Relaxed structures: CdCr2S4

In CdCr2S4, the spins of the Cr atoms were started parallel, alternating in sign from one plane of Cr to the next, or absent. The atoms, the lattice and the sizes of the moments relaxed in each state.

CdCr2S4 (Fd-3m), spins ferromagnetic, relaxed in LDA (VASP):
{"group": "Fd-3m", "origin": 2, "cell": {"a": 10.054}, "sites": [["Cd", "8a", 0.125, 0.125, 0.125], ["Cr", "16d", 0, 0, 0.5], ["S", "32e", 0.016, 0.016, 0.734]]}

CdCr2S4 (started in Fd-3m), spins alternating (001) planes, relaxed in LDA (VASP):
{"group": "I4_1/amd", "origin": 2, "cell": {"a": 7.108, "c": 9.994}, "sites": [["Cd", "4a", 0, 0.25, 0.875], ["Cr", "8d", 0, 0, 0.5], ["S", "16h", 0, 0.0322, 0.2646]]}

CdCr2S4 (Fd-3m), no spin, relaxed in LDA (VASP):
{"group": "Fd-3m", "origin": 2, "cell": {"a": 9.861}, "sites": [["Cd", "8a", 0.125, 0.125, 0.125], ["Cr", "16d", 0, 0, 0.5], ["S", "32e", 0.0164, 0.0164, 0.7336]]}
